Computed properties of NbV4MoC6 (P-6m2)

NbV4MoC6 was derived from NbW4MoC6 (P-6m2; itself made from WC by substitution) by replacing W by V.

Method
The geometry is from PBEsol (GPAW, 550 eV cutoff) under symmetry constraints. Values from the machine-learned potential PET-OMat-S and PBE (VASP) follow a separate relaxation.

Computing times, on virtual CPUs of a shared server
Method | k-points | One run
PBEsol (GPAW) | 13×13×2 | 15 min on 8 CPUs
PBE (VASP) | 13×13×2 | not given
PET-OMat-S | n/a | under 1 s on 1 CPU
One run is the wall time to compute the 12-atom cell from scratch, at fixed geometry with those k-points, plus any analysis of its bands, orbitals and charges, which differs between methods.

The density of states is a broadened average over interpolated bands, and can be 20% or more from the value at the Fermi level itself. The formation energy's elemental references include diamond-cubic C. The spins were started parallel, and another order may lie lower.

Structure
Hexagonal, P-6m2 (No. 187), with a = 2.872 Å, c = 16.246 Å
C 2i (2/3, 1/3, 0.0851), 2i (2/3, 1/3, 0.2480), 2i (2/3, 1/3, 0.4087)
Nb 1b (0, 0, 1/2)
Mo 1a (0, 0, 0)
V 2g (0, 0, 0.1684), 2g (0, 0, 0.3297)

Stability
At 0 K, PET-OMat-S finds no imaginary vibration in a supercell of 48 atoms.

Properties
Property | Method and value
Formation energy (eV/atom) | PBEsol gives −0.134, PET-OMat-S gives −0.194
Spin moment per atom (μB) | PBEsol gives 0.05, PBE gives 0.17
Volume per atom (Å³) | PBEsol gives 9.67, PET-OMat-S gives 9.84
Bulk modulus (GPa) | PET-OMat-S gives 309
Density of states within 0.4 eV of E_F (states/eV per atom) | PBEsol gives 0.79, PBE gives 0.73

It has no band gap in PBEsol, and the states at the Fermi level are mainly V d.